Relaxed structures from a DFT study of Se on O's site in HfO2 (Pca21)

They can include metastable forms and reference structures, such as a clean host or a free molecule. Learned potentials proposed many of the starting structures, and made any amorphous part.

A periodic cell (Hf32O63Se), relaxed in DD-RSH-CAM:
96
Lattice="10.4923 0 0 5.2462 -10.0601 0 5.2462 0 -10.1175" pbc="T T T"
Hf 13.261 -6.246 -10.094
Hf 18.499 -6.205 -10.098
O 19.734 -9.935 -8.965
O 14.596 -9.927 -8.862
O 17.084 -5.193 -8.863
O 9.179 -4.693 -8.876
O 6.705 -0.223 -8.921
O 11.92 -0.184 -8.866
O 11.861 -5.2 -8.835
O 14.492 -4.867 -8.844
O 16.439 -7.903 -8.314
O 13.844 -7.259 -8.318
O 11.198 -2.888 -8.311
O 5.921 -2.831 -8.325
O 13.828 -2.181 -8.326
O 8.573 -2.125 -8.252
O 8.447 -7.033 -8.244
Se 10.945 -8.053 -7.973
Hf 13.18 -9.023 -7.562
Hf 18.207 -8.845 -7.605
Hf 15.57 -6.204 -7.578
Hf 7.606 -3.789 -7.591
Hf 12.972 -3.843 -7.573
Hf 10.395 -1.212 -7.566
Hf 5.099 -1.113 -7.611
Hf 10.19 -5.804 -7.489
O 9.104 -9.87 -6.357
O 11.761 -0.161 -6.353
O 14.445 -9.921 -6.288
O 6.431 -5.197 -6.322
O 11.69 -5.141 -6.281
O 14.313 -4.864 -6.317
O 9.004 -4.716 -6.255
O 6.575 -0.278 -6.334
O 7.188 -7.886 -5.775
O 15.061 -7.211 -5.783
O 7.144 -2.866 -5.756
O 12.412 -2.821 -5.788
O 4.547 -2.168 -5.816
O 9.82 -2.163 -5.743
O 12.544 -7.975 -5.633
O 9.797 -7.041 -5.602
Hf 10.71 -8.828 -5.138
Hf 13.32 -1.156 -5.079
Hf 15.946 -8.892 -5.049
Hf 8.021 -6.199 -5.013
Hf 13.3 -6.221 -5.023
Hf 5.404 -3.843 -5.041
Hf 10.682 -3.815 -4.972
Hf 8.043 -1.195 -5.047
O 9.299 -9.85 -3.833
O 14.524 -9.879 -3.811
O 6.647 -5.209 -3.774
O 11.929 -5.207 -3.772
O 14.539 -4.857 -3.781
O 9.284 -4.83 -3.751
O 6.646 -0.186 -3.813
O 11.916 -0.187 -3.834
O 11.191 -7.891 -3.251
O 3.349 -2.174 -3.27
O 8.581 -2.2 -3.26
O 5.955 -7.914 -3.236
O 8.539 -7.177 -3.197
O 13.837 -7.197 -3.232
O 5.961 -2.855 -3.244
O 11.235 -2.862 -3.222
Hf 12.926 -8.882 -2.571
Hf 5.084 -1.156 -2.559
Hf 10.31 -1.195 -2.57
Hf 7.73 -8.904 -2.549
Hf 5.077 -6.223 -2.509
Hf 10.313 -6.219 -2.521
Hf 7.699 -3.875 -2.513
Hf 12.976 -3.862 -2.503
O 9.092 -9.885 -1.275
O 14.316 -9.912 -1.339
O 6.457 -5.242 -1.252
O 11.691 -5.218 -1.265
O 3.846 -4.874 -1.258
O 1.244 -0.257 -1.346
O 6.466 -0.19 -1.284
O 9.062 -4.87 -1.238
O 9.779 -2.182 -0.758
O 7.133 -7.926 -0.738
O 12.404 -7.893 -0.729
O 4.504 -7.242 -0.733
O 9.768 -7.218 -0.718
O 1.926 -2.893 -0.694
O 7.156 -2.884 -0.723
O 4.548 -2.187 -0.747
Hf 5.377 -8.991 -0.195
Hf 10.682 -8.892 -0.011
Hf 5.426 -3.856 -0.027
Hf 10.628 -3.872 -0.004
Hf 2.814 -1.21 -0.01
Hf 8.028 -1.188 -0.013

A periodic cell (Hf32O63Se, charge -1, net moment 1 μB), relaxed in DD-RSH-CAM:
96
Lattice="10.4923 0 0 5.2462 -10.0601 0 5.2462 0 -10.1175" pbc="T T T"
Hf 15.899 -8.882 -10.109
Hf 18.548 -6.241 -10.105
Hf 8.052 -1.159 -10.067
O 6.41 -0.504 -9.122
O 19.657 -9.843 -8.938
O 17.144 -5.213 -8.867
O 14.518 -4.795 -8.878
O 9.239 -4.744 -8.861
O 11.874 -0.2 -8.869
O 14.547 -9.871 -8.802
O 11.902 -5.22 -8.837
O 14.029 -7.18 -8.503
O 16.507 -7.875 -8.327
O 11.232 -2.886 -8.312
O 8.588 -2.154 -8.279
O 13.842 -2.15 -8.312
O 8.559 -7.094 -8.246
O 5.922 -2.929 -8.231
Se 11.182 -8.162 -7.958
Hf 18.22 -8.879 -7.623
Hf 15.63 -6.122 -7.649
Hf 7.665 -3.817 -7.578
Hf 12.998 -3.85 -7.583
Hf 10.371 -1.198 -7.596
Hf 5.135 -1.101 -7.625
Hf 10.248 -5.927 -7.505
Hf 13.515 -8.511 -7.106
O 9.144 -9.878 -6.351
O 11.819 -0.213 -6.371
O 6.48 -5.251 -6.308
O 11.706 -5.142 -6.279
O 9.055 -4.79 -6.283
O 14.406 -4.845 -6.334
O 6.614 -0.309 -6.307
O 14.548 -9.985 -6.226
O 14.998 -7.387 -5.967
O 7.211 -7.912 -5.771
O 12.458 -2.863 -5.769
O 4.591 -2.174 -5.772
O 9.823 -2.217 -5.783
O 7.201 -2.921 -5.731
O 9.841 -7.1 -5.621
O 12.576 -8.084 -5.3
Hf 10.708 -8.908 -5.101
Hf 8.049 -1.204 -5.059
Hf 13.362 -1.194 -5.089
Hf 16.029 -8.968 -5.04
Hf 8.058 -6.221 -5.021
Hf 13.303 -6.183 -5.038
Hf 5.439 -3.86 -5.046
Hf 10.689 -3.832 -4.991
O 11.949 -0.212 -3.856
O 9.307 -9.878 -3.813
O 14.543 -9.891 -3.793
O 6.668 -5.229 -3.779
O 11.929 -5.219 -3.766
O 14.557 -4.868 -3.796
O 9.292 -4.838 -3.778
O 6.646 -0.25 -3.777
O 5.98 -7.907 -3.283
O 3.358 -2.188 -3.253
O 8.592 -2.214 -3.264
O 11.149 -7.945 -3.174
O 8.556 -7.175 -3.212
O 13.87 -7.187 -3.198
O 5.962 -2.884 -3.224
O 11.239 -2.874 -3.225
Hf 7.748 -8.906 -2.552
Hf 12.921 -8.875 -2.592
Hf 10.308 -1.21 -2.566
Hf 5.094 -6.236 -2.506
Hf 10.341 -6.215 -2.532
Hf 7.709 -3.881 -2.524
Hf 12.984 -3.865 -2.49
Hf 5.096 -1.181 -2.525
O 1.245 -0.208 -1.422
O 9.093 -9.883 -1.253
O 14.313 -9.921 -1.329
O 6.468 -5.225 -1.257
O 11.712 -5.208 -1.256
O 3.859 -4.878 -1.256
O 9.09 -4.858 -1.267
O 6.461 -0.182 -1.261
O 7.133 -7.915 -0.778
O 9.791 -7.213 -0.775
O 9.781 -2.177 -0.756
O 12.423 -7.901 -0.721
O 4.541 -7.242 -0.712
O 1.944 -2.867 -0.695
O 7.172 -2.876 -0.724
O 4.56 -2.189 -0.722
Hf 5.392 -9.043 -0.19
Hf 8.048 -6.235 -0.035
Hf 5.443 -3.855 -0.012
Hf 10.671 -3.832 -0.004
Hf 8.018 -1.17 -0.004

A periodic cell (Hf32O63Se, charge -2), relaxed in DD-RSH-CAM:
96
Lattice="10.4923 0 0 5.2462 -10.0601 0 5.2462 0 -10.1175" pbc="T T T"
Hf 15.927 -8.88 -10.072
Hf 13.268 -6.24 -10.106
Hf 18.506 -6.183 -10.103
Hf 15.855 -3.874 -10.116
Hf 13.167 -1.297 -9.971
O 17.267 -10.049 -8.871
O 19.786 -9.979 -8.937
O 17.084 -5.18 -8.868
O 11.834 -5.114 -8.864
O 14.482 -4.89 -8.882
O 9.187 -4.632 -8.92
O 6.733 -0.22 -8.898
O 14.63 -9.979 -8.839
O 11.506 -2.474 -8.799
O 16.437 -7.841 -8.283
O 13.841 -7.275 -8.333
O 8.452 -6.985 -8.253
O 5.946 -2.831 -8.319
O 8.606 -2.155 -8.231
O 13.881 -2.197 -8.223
Se 10.967 -7.978 -7.974
Hf 13.188 -9.043 -7.562
Hf 18.24 -8.786 -7.594
Hf 15.54 -6.168 -7.585
Hf 7.61 -3.815 -7.59
Hf 5.109 -1.126 -7.589
Hf 10.243 -5.673 -7.481
Hf 12.798 -3.811 -7.501
Hf 10.397 -1.408 -7.453
O 11.769 -0.19 -6.353
O 14.449 -9.932 -6.276
O 9.121 -9.837 -6.343
O 6.425 -5.201 -6.336
O 14.328 -4.826 -6.331
O 6.578 -0.269 -6.328
O 11.83 -5.358 -6.206
O 8.951 -4.763 -6.224
O 7.176 -7.906 -5.754
O 15.062 -7.211 -5.781
O 7.14 -2.863 -5.765
O 4.566 -2.122 -5.766
O 12.433 -2.805 -5.726
O 12.574 -8.024 -5.599
O 9.786 -2.114 -5.612
O 9.791 -7.057 -5.55
Hf 15.933 -8.923 -5.056
Hf 10.722 -8.806 -5.127
Hf 10.697 -3.853 -5.085
Hf 5.379 -3.844 -5.068
Hf 13.326 -1.111 -5.066
Hf 8.011 -6.222 -5.006
Hf 13.317 -6.231 -5.021
Hf 8.02 -1.177 -5.019
O 14.51 -9.872 -3.78
O 9.289 -9.833 -3.816
O 6.61 -5.227 -3.804
O 11.916 -5.203 -3.753
O 14.522 -4.856 -3.793
O 9.272 -4.837 -3.779
O 6.631 -0.184 -3.781
O 11.907 -0.174 -3.822
O 5.932 -2.859 -3.285
O 3.326 -2.154 -3.271
O 5.938 -7.913 -3.24
O 11.18 -7.889 -3.233
O 8.515 -7.168 -3.164
O 13.82 -7.208 -3.196
O 11.21 -2.851 -3.218
O 8.547 -2.189 -3.25
Hf 7.699 -3.894 -2.583
Hf 5.074 -1.156 -2.558
Hf 7.703 -8.897 -2.526
Hf 12.913 -8.896 -2.515
Hf 5.053 -6.229 -2.518
Hf 10.311 -6.201 -2.535
Hf 12.937 -3.834 -2.515
Hf 10.261 -1.222 -2.532
O 9.055 -9.882 -1.258
O 14.265 -9.928 -1.289
O 6.457 -5.259 -1.274
O 11.675 -5.204 -1.259
O 3.836 -4.874 -1.286
O 9.052 -4.869 -1.268
O 1.212 -0.259 -1.327
O 6.398 -0.18 -1.247
O 7.161 -2.879 -0.906
O 4.497 -2.208 -0.817
O 7.116 -7.93 -0.729
O 12.387 -7.857 -0.724
O 4.495 -7.249 -0.732
O 9.757 -7.207 -0.713
O 1.91 -2.881 -0.688
O 9.747 -2.192 -0.71
Hf 5.341 -9.009 -0.168
Hf 5.458 -3.825 -0.099
Hf 2.825 -1.204 -0.001

A periodic cell (Hf32O63Se, charge -3, net moment 1 μB), relaxed in DD-RSH-CAM:
96
Lattice="10.4923 0 0 5.2462 -10.0601 0 5.2462 0 -10.1175" pbc="T T T"
Hf 18.528 -6.227 -10.1
Hf 15.908 -3.868 -10.106
Hf 13.24 -1.168 -10.092
Hf 15.795 -8.753 -10.002
Hf 8.053 -1.188 -10.039
O 6.4 -0.545 -9.116
O 19.677 -9.845 -8.917
O 14.245 -7.455 -8.918
O 11.87 -5.254 -8.884
O 17.138 -5.22 -8.91
O 9.234 -4.771 -8.87
O 14.441 -4.831 -8.882
O 14.582 -9.983 -8.81
O 11.888 -0.208 -8.843
O 11.23 -2.911 -8.318
O 8.583 -2.204 -8.264
O 13.83 -2.168 -8.298
O 16.532 -7.921 -8.222
O 8.592 -7.12 -8.249
O 5.896 -2.953 -8.225
Se 11.336 -8.181 -7.964
Hf 18.228 -8.896 -7.603
Hf 7.634 -3.872 -7.588
Hf 12.99 -3.917 -7.589
Hf 10.384 -1.217 -7.581
Hf 5.125 -1.122 -7.609
Hf 15.452 -6.196 -7.524
Hf 10.257 -5.972 -7.526
Hf 13.712 -8.331 -7.158
O 11.831 -0.233 -6.351
O 9.153 -9.872 -6.343
O 6.505 -5.263 -6.314
O 11.701 -5.123 -6.303
O 9.079 -4.784 -6.314
O 14.454 -4.685 -6.258
O 14.557 -9.939 -6.235
O 6.523 -0.387 -6.234
O 12.439 -2.846 -5.769
O 9.815 -2.185 -5.766
O 7.244 -7.944 -5.738
O 15.094 -7.28 -5.653
O 9.844 -7.092 -5.663
O 7.217 -2.923 -5.728
O 4.589 -2.154 -5.732
O 12.582 -8.014 -5.396
Hf 10.751 -8.9 -5.132
Hf 8.042 -6.211 -5.063
Hf 13.348 -6.15 -5.082
Hf 8.042 -1.167 -5.071
Hf 13.372 -1.194 -5.078
Hf 16.034 -8.973 -5.008
Hf 5.463 -3.849 -5.042
Hf 10.691 -3.813 -5.019
O 9.331 -9.864 -3.801
O 14.545 -9.886 -3.771
O 6.667 -5.221 -3.786
O 11.929 -5.185 -3.81
O 9.273 -4.811 -3.816
O 14.564 -4.848 -3.761
O 6.673 -0.211 -3.751
O 11.967 -0.209 -3.83
O 8.54 -7.165 -3.278
O 8.579 -2.198 -3.264
O 5.971 -7.928 -3.23
O 11.18 -7.913 -3.245
O 11.224 -2.866 -3.227
O 5.964 -2.85 -3.212
O 3.344 -2.175 -3.231
O 13.822 -7.168 -3.144
Hf 10.343 -6.197 -2.625
Hf 7.757 -8.889 -2.546
Hf 12.895 -8.86 -2.532
Hf 5.072 -6.254 -2.511
Hf 7.694 -3.863 -2.536
Hf 12.978 -3.866 -2.5
Hf 10.296 -1.214 -2.543
Hf 5.093 -1.147 -2.494
O 1.22 -0.2 -1.41
O 14.289 -9.927 -1.298
O 6.451 -5.21 -1.288
O 11.694 -5.212 -1.298
O 9.09 -4.846 -1.292
O 9.043 -9.894 -1.231
O 3.842 -4.88 -1.248
O 6.418 -0.153 -1.231
O 9.777 -7.236 -0.996
O 7.106 -7.892 -0.809
O 12.377 -7.886 -0.671
O 4.527 -7.252 -0.706
O 1.925 -2.886 -0.691
O 7.162 -2.87 -0.723
O 4.544 -2.213 -0.73
O 9.773 -2.191 -0.744
Hf 5.395 -9.038 -0.174
Hf 8.07 -6.234 -0.087
Hf 5.43 -3.872 -0.018

A periodic cell (Hf32O63Se, charge -4), relaxed in DD-RSH-CAM:
96
Lattice="10.4923 0 0 5.2462 -10.0601 0 5.2462 0 -10.1175" pbc="T T T"
Hf 15.91 -8.887 -10.102
Hf 13.285 -6.196 -10.093
Hf 18.494 -6.16 -10.102
Hf 15.871 -3.855 -10.116
Hf 8.092 -1.204 -10.112
Hf 13.176 -1.309 -9.984
O 19.781 -10.002 -8.964
O 17.26 -10.055 -8.924
O 14.478 -4.873 -8.871
O 9.18 -4.632 -8.895
O 6.752 -0.221 -8.862
O 14.624 -9.98 -8.849
O 17.074 -5.181 -8.844
O 11.815 -5.117 -8.84
O 11.474 -2.501 -8.785
O 16.425 -7.846 -8.331
O 13.815 -7.257 -8.331
O 8.441 -6.976 -8.277
O 5.935 -2.833 -8.306
O 8.59 -2.175 -8.193
O 13.858 -2.205 -8.214
Se 10.928 -7.976 -7.983
Hf 18.28 -8.801 -7.689
Hf 13.17 -9.025 -7.567
Hf 15.535 -6.176 -7.6
Hf 5.106 -1.119 -7.602
Hf 7.592 -3.836 -7.543
Hf 12.773 -3.816 -7.482
Hf 10.194 -5.693 -7.433
Hf 10.368 -1.459 -7.436
O 9.108 -9.852 -6.379
O 11.769 -0.229 -6.382
O 14.436 -9.96 -6.309
O 6.354 -5.2 -6.311
O 14.289 -4.835 -6.324
O 6.559 -0.261 -6.32
O 11.798 -5.368 -6.175
O 8.887 -4.818 -6.177
O 17.685 -7.928 -5.943
O 15.009 -7.256 -5.876
O 7.129 -2.841 -5.764
O 4.548 -2.13 -5.773
O 12.419 -2.814 -5.709
O 12.563 -8.019 -5.595
O 9.775 -2.125 -5.586
O 9.742 -7.083 -5.5
Hf 15.964 -8.913 -5.161
Hf 10.704 -8.81 -5.13
Hf 13.333 -1.105 -5.075
Hf 13.331 -6.227 -5.016
Hf 10.681 -3.861 -5.041
Hf 5.375 -3.844 -5.017
Hf 8.013 -1.161 -5.021
Hf 7.904 -6.356 -4.875
O 9.299 -9.866 -3.877
O 14.503 -9.816 -3.833
O 6.695 -5.066 -3.808
O 14.559 -4.909 -3.785
O 6.637 -0.172 -3.786
O 11.851 -0.141 -3.83
O 6.225 -7.549 -3.742
O 11.948 -5.199 -3.736
O 9.314 -4.851 -3.744
O 5.941 -2.794 -3.273
O 3.322 -2.164 -3.286
O 11.202 -7.889 -3.231
O 13.863 -7.242 -3.199
O 11.218 -2.825 -3.19
O 8.573 -2.141 -3.248
O 8.551 -7.176 -3.06
Hf 7.747 -3.843 -2.58
Hf 5.048 -1.112 -2.57
Hf 12.93 -8.917 -2.521
Hf 10.324 -6.214 -2.513
Hf 12.95 -3.831 -2.5
Hf 10.298 -1.102 -2.538
Hf 7.487 -8.851 -2.442
Hf 5.084 -6.411 -2.429
O 14.21 -10.002 -1.279
O 9.057 -9.853 -1.278
O 6.483 -5.291 -1.268
O 11.688 -5.207 -1.252
O 3.863 -4.873 -1.288
O 9.076 -4.842 -1.253
O 6.39 -0.183 -1.272
O 1.326 -0.431 -1.236
O 7.159 -2.903 -0.881
O 4.503 -2.209 -0.821
O 12.397 -7.859 -0.741
O 9.79 -7.163 -0.667
O 9.759 -2.199 -0.698
O 7.166 -7.916 -0.628
O 4.466 -7.191 -0.626
O 1.957 -2.942 -0.64
Hf 5.375 -9.005 -0.245
Hf 5.447 -3.855 -0.112
